Computed properties of TaSi7C2Ge6 (Imm2)

TaSi7C2Ge6 was built from SnSi7C2Ge6 (Imm2; itself made from SiGe by substitution) by replacing Sn by Ta.

The geometry is from r2SCAN (our DFT code, 500 eV cutoff) under symmetry constraints. Values from the hybrid HSE06 (our DFT code) and PBEsol (our DFT code) follow a separate relaxation.

Computing times, on virtual CPUs of a shared AMD EPYC server
Method | k-points | One run
r2SCAN (our DFT code) | 6×6×6 | 2.9 min on 1 CPU
PBEsol (our DFT code) | 6×6×6 | 98 s on 1 CPU
TPSS (VASP) | 6×6×6 | not given
HSE06 (our DFT code) | 6×6×6 | 89 s on 12 CPUs
One run is the wall time to compute the 16-atom cell from scratch, at fixed geometry with those k-points, plus any analysis of its bands, orbitals and charges, which differs between methods.

A machine-learned potential finds that this structure, once disturbed, distorts and gains at least 192 meV per atom. The formation energy's elemental references include diamond-cubic C. HSE06 tends to make a metal's bands too wide and its moments too large, so a GGA is often nearer to measurement. The density of states is a broadened average over interpolated bands, and can be 20% or more from the value at the Fermi level itself.

data_TaSi7C2Ge6
_symmetry_space_group_name_H-M 'Imm2'
_symmetry_Int_Tables_number 44
_cell_length_a 7.492
_cell_length_b 7.566
_cell_length_c 10.555
_cell_angle_alpha 90
_cell_angle_beta 90
_cell_angle_gamma 90
loop_
_atom_site_label
_atom_site_fract_x
_atom_site_fract_y
_atom_site_fract_z
C1 0 0.2496 0.6271
Si1 0.2856 0.2531 0.2364
Si2 0 0 0.9982
Si3 0.5 0 0.0255
Si4 0 0 0.5295
Ge1 0 0.238 0.1346
Ge2 0.252 0 0.8738
Ge3 0.2347 0 0.3655
Ta1 0.5 0 0.4994

Property | r2SCAN | HSE06 | PBEsol
Formation energy (eV/atom) | 0.474 | 0.521 | 0.462
Volume per atom (Å³) | 18.70 | 18.65 | 18.42
Density of states within 0.4 eV of E_F (states/eV per atom) | 0.21 | 0.18 | 0.25
Highest phonon at Γ (cm⁻¹) | 626 | n/a | 629

It has no band gap in r2SCAN. It has none in HSE06 either. The tight-binding model GFN1-xTB disagrees on the density of states within 0.4 eV of E_F, giving 0.46 states/eV per atom. The machine-learned potential MACE-MPA-0 has no result, as it relaxes the crystal to another structure.

At 0 K, r2SCAN finds it unstable, with imaginary vibration at the zone centre (down to 31i cm⁻¹). In r2SCAN it is unstable against its elements.